Orthorhombic MnFe14Si from first principles

The starting structure is a calculated one from the Alexandria database (agm005762193).

Method
PBEsol: plane-wave DFT (VASP), gave the structure
PET-OMat-S: machine-learned potential, relaxed for itself
r2SCAN: meta-GGA DFT (VASP), at the PBEsol geometry

Computing times, on virtual CPUs of a shared AMD EPYC server
Method | k-points | One run
PBEsol (VASP) | 7×7×4 | not given
r2SCAN (VASP) | 7×7×4 | not given
PET-OMat-S | n/a | under 1 s on 1 CPU
PBEsol+DMFT (w2dynamics) | 8×8×4 | 32 min on 16 CPUs
One run is the wall time to compute the 16-atom cell from scratch, at fixed geometry with those k-points, plus any analysis of its bands, orbitals and charges, which differs between methods. DMFT's k-points and times are for primitive cells, which can have fewer atoms, and one run covers its bands and all the iterations of its loop.

The formation energy's elemental references include antiferromagnetic fcc Mn. The density of states is a broadened average over interpolated bands, and can be 20% or more from the value at the Fermi level itself. The spins were started parallel, and another order may lie lower.

Structure
data_MnFe14Si
_symmetry_space_group_name_H-M 'Cmmm'
_symmetry_Int_Tables_number 65
_cell_length_a 5.56
_cell_length_b 7.862
_cell_length_c 7.878
_cell_angle_alpha 90
_cell_angle_beta 90
_cell_angle_gamma 90
loop_
_atom_site_label
_atom_site_fract_x
_atom_site_fract_y
_atom_site_fract_z
Si1 0 0.5 0
Mn1 0 0 0
Fe1 0 0.5 0.5
Fe2 0 0 0.5
Fe3 0.25 0.25 0
Fe4 0.25 0.25 0.5
Fe5 0 0.2511 0.2479
Fe6 0.2496 0 0.2501

Stability
At 0 K, PET-OMat-S finds no imaginary vibration in a supercell of 64 atoms.

Properties
Property | PBEsol | PET-OMat-S | r2SCAN
Formation energy (eV/atom) | −0.073 | −0.063 | n/a
Spin moment per atom (μB) | 1.82 | n/a | 2.24
Volume per atom (Å³) | 10.76 | 11.29 | n/a
Bulk modulus (GPa) | n/a | 148 | n/a
Density of states within 0.4 eV of E_F (states/eV per atom) | 1.02 | n/a | 0.69

It has no band gap in PBEsol, and the states at the Fermi level are mainly Fe d. Dynamical mean-field theory (PBEsol+DMFT in w2dynamics; U = 6.6 eV and J = 0.82 eV on Fe d; U = 6 eV and J = 0.76 eV on Mn d) describes the paramagnet at 600 K. Such results depend on U and J. The paramagnet is a bad metal, in which d electrons of Mn and Fe scatter too strongly to form quasiparticles, so it has no mass enhancement. It has unscreened d moments of up to 2.5 μB.